Relaxed structures: MnZn4Te5

One point defect at a time was put into MnZn4Te5: Mn-on-Te antisite (site 3 of 5); O interstitial. The perfect cell has 30 atoms. Its lattice was held, and the atoms relaxed.

MnZn4Te5 (Cm), spin-polarized, relaxed in PBE (VASP):
{"group": "Cm", "cell": {"a": 7.614, "b": 4.396, "c": 18.131, "beta": 98.05}, "sites": [["Mn", "2a", 0.0002, 0.5, 0.5012], ["Te", "2a", 0.0514, 0.5, 0.6529], ["Te", "2a", 0.1486, 0, 0.4463], ["Te", "2a", 0.249, 0.5, 0.2481], ["Te", "2a", 0.3511, 0, 0.0499], ["Te", "2a", 0.4496, 0.5, 0.8519], ["Zn", "2a", 0.0986, 0, 0.297], ["Zn", "2a", 0.201, 0.5, 0.099], ["Zn", "2a", 0.2991, 0, 0.9009], ["Zn", "2a", 0.4015, 0.5, 0.7029]]}

A neutral Mn-on-Te antisite (site 3 of 5) in MnZn4Te5 (Cm), 30-atom cell, spin-polarized, relaxed in PBE (VASP):
30
Lattice="6.5939 -3.807 0 -6.5939 -3.807 0 2.198 -1.269 -17.9525" pbc="T T T"
Te 2.087 -6.281 -17.052
Te 6.47 -6.241 -17.042
Te 4.243 -2.483 -17.042
Zn -0.126 -7.499 -16.065
Zn -2.286 -3.756 -16.101
Zn 2.035 -3.755 -16.065
Te -2.205 -3.803 -13.385
Te -0.109 -7.471 -13.34
Te 2.02 -3.784 -13.34
Zn 4.287 -5.055 -12.585
Zn -4.469 -4.992 -12.585
Zn -0.104 -5.016 -11.885
Te -4.509 -4.983 -9.862
Te 4.259 -5.025 -9.862
Mn 1.445 -5.91 -9.562
Mn -1.579 -5.798 -9.423
Mn -0.164 -3.347 -9.423
Mn -2.716 -3.508 -8.239
Te -2.328 -6.171 -6.563
Te -0.215 -2.512 -6.563
Te 1.966 -6.211 -6.529
Zn 2.045 -3.66 -5.555
Zn 6.39 -3.748 -5.555
Zn -2.33 -3.731 -5.357
Te 2.053 -3.712 -2.815
Te 6.439 -3.728 -2.815
Te -2.363 -3.712 -2.704
Zn -0.126 -5.003 -1.826
Zn 4.248 -4.953 -1.806
Zn 2.017 -1.203 -1.806

A neutral O interstitial in MnZn4Te5 (Cm), 30-atom cell, spin-polarized, relaxed in PBE (VASP):
31
Lattice="6.5939 -3.807 0 -6.5939 -3.807 0 2.198 -1.269 -17.9525" pbc="T T T"
Te 2.195 -6.224 -17.077
Te 0.007 -2.421 -17.079
Te -2.195 -6.196 -17.006
Zn 0.011 -7.501 -16.195
Zn -2.197 -3.656 -16.175
Zn 2.194 -3.688 -16.192
Te 0 -7.515 -13.513
Te -2.203 -3.696 -13.5
Te 2.194 -3.7 -13.509
Zn -0.002 -4.977 -12.655
Zn -4.399 -4.972 -12.638
Zn 4.391 -4.969 -12.645
Te -0.002 -5.004 -9.976
Te 4.404 -5 -9.968
Te -4.393 -4.995 -9.936
Mn -2.188 -6.278 -8.988
Mn 2.2 -6.244 -9.009
Mn -0.004 -2.476 -8.991
Te 2.199 -6.901 -6.349
Te -0.048 -2.713 -6.291
Te 4.447 -2.712 -6.289
Zn -2.112 -4.072 -5.32
Zn 6.511 -4.073 -5.32
Zn 2.199 -3.603 -5.191
O 2.196 -5.497 -5.009
Te 0.016 -7.468 -2.69
Te -2.22 -3.662 -2.69
Te 2.196 -3.577 -2.532
Zn -0.012 -4.903 -1.821
Zn 4.403 -4.905 -1.823
Zn -4.4 -4.878 -1.71
